Relaxed structures: IrRhPd2

Films of IrRhPd2 with (010) faces were cut to different thicknesses. Each has the bulk's composition, and bare surfaces. Indices refer to the conventional cell of the ordered crystal (C2/m). On the hexagonal axes of the simpler crystal in which Rh and Ir aren't told apart, (010) is of the type {11-20}. The in-plane lattice was held at the bulk's, and all atoms relaxed.

The (010) surface of IrRhPd2 (C2/m), 4.1 Å film, relaxed in PBEsol (Quantum ESPRESSO):
12
Lattice="4.703 -0.0001 0 -1.567 8.8561 0 0 0 15.7133" pbc="T T F"
Pd 3.09 2.223 6.497
Pd 0.046 6.633 6.497
Rh 0 0 6.641
Ir 1.568 4.428 6.65
Ir 2.351 0 7.857
Pd 0.762 2.206 7.857
Rh -0.784 4.428 7.857
Pd 2.374 6.65 7.857
Rh 0 0 9.072
Ir 1.568 4.428 9.063
Pd 3.09 2.223 9.216
Pd 0.046 6.633 9.216

The (010) surface of IrRhPd2 (C2/m), 5.4 Å film, relaxed in PBEsol (Quantum ESPRESSO):
16
Lattice="4.703 -0.0001 0 -1.567 8.8561 0 0 0 17.0699" pbc="T T F"
Pd 3.07 2.219 6.457
Pd 0.066 6.637 6.457
Rh 0 0 6.718
Ir 1.568 4.428 6.83
Ir 2.351 0 7.669
Rh -0.784 4.428 7.681
Pd 0.769 2.197 7.844
Pd 2.367 6.659 7.844
Pd 3.15 2.231 9.226
Pd -0.014 6.625 9.226
Rh 0 0 9.389
Ir 1.568 4.428 9.401
Ir 2.351 0 10.24
Rh -0.784 4.428 10.352
Pd 0.849 2.209 10.613
Pd 2.287 6.647 10.613

The (010) surface of IrRhPd2 (C2/m), 6.8 Å film, relaxed in PBEsol (Quantum ESPRESSO):
20
Lattice="4.703 -0.0001 0 -1.567 8.8561 0 0 0 18.4265" pbc="T T F"
Pd 3.082 2.204 6.47
Pd 0.054 6.652 6.47
Rh 0 0 6.67
Ir 1.568 4.428 6.708
Ir 2.351 0 7.833
Pd 0.767 2.21 7.798
Rh -0.784 4.428 7.765
Pd 2.369 6.646 7.798
Rh 0 0 9.213
Pd 3.125 2.213 9.213
Ir 1.568 4.428 9.213
Pd 0.011 6.643 9.213
Ir 2.351 0 10.594
Pd 0.767 2.21 10.629
Pd 2.369 6.646 10.629
Rh -0.784 4.428 10.661
Ir 1.568 4.428 11.718
Rh 0 0 11.757
Pd 3.082 2.204 11.957
Pd 0.054 6.652 11.957

The (010) surface of IrRhPd2 (C2/m), 8.1 Å film, relaxed in PBEsol (Quantum ESPRESSO):
24
Lattice="4.703 -0.0001 0 -1.567 8.8561 0 0 0 19.7831" pbc="T T F"
Pd 3.088 2.216 6.472
Pd 0.048 6.64 6.472
Rh 0 0 6.655
Ir 1.568 4.428 6.731
Pd 0.771 2.21 7.772
Pd 2.365 6.646 7.772
Ir 2.351 0 7.871
Rh -0.784 4.428 7.87
Rh 0 0 9.192
Pd 3.133 2.209 9.204
Pd 0.003 6.647 9.204
Ir 1.568 4.428 9.251
Ir 2.351 0 10.533
Pd 0.787 2.219 10.579
Rh -0.784 4.428 10.591
Pd 2.349 6.637 10.579
Rh 0 0 11.914
Ir 1.568 4.428 11.912
Pd 3.148 2.218 12.011
Pd -0.012 6.638 12.011
Ir 2.351 0 13.053
Rh -0.784 4.428 13.128
Pd 0.831 2.212 13.311
Pd 2.305 6.644 13.311
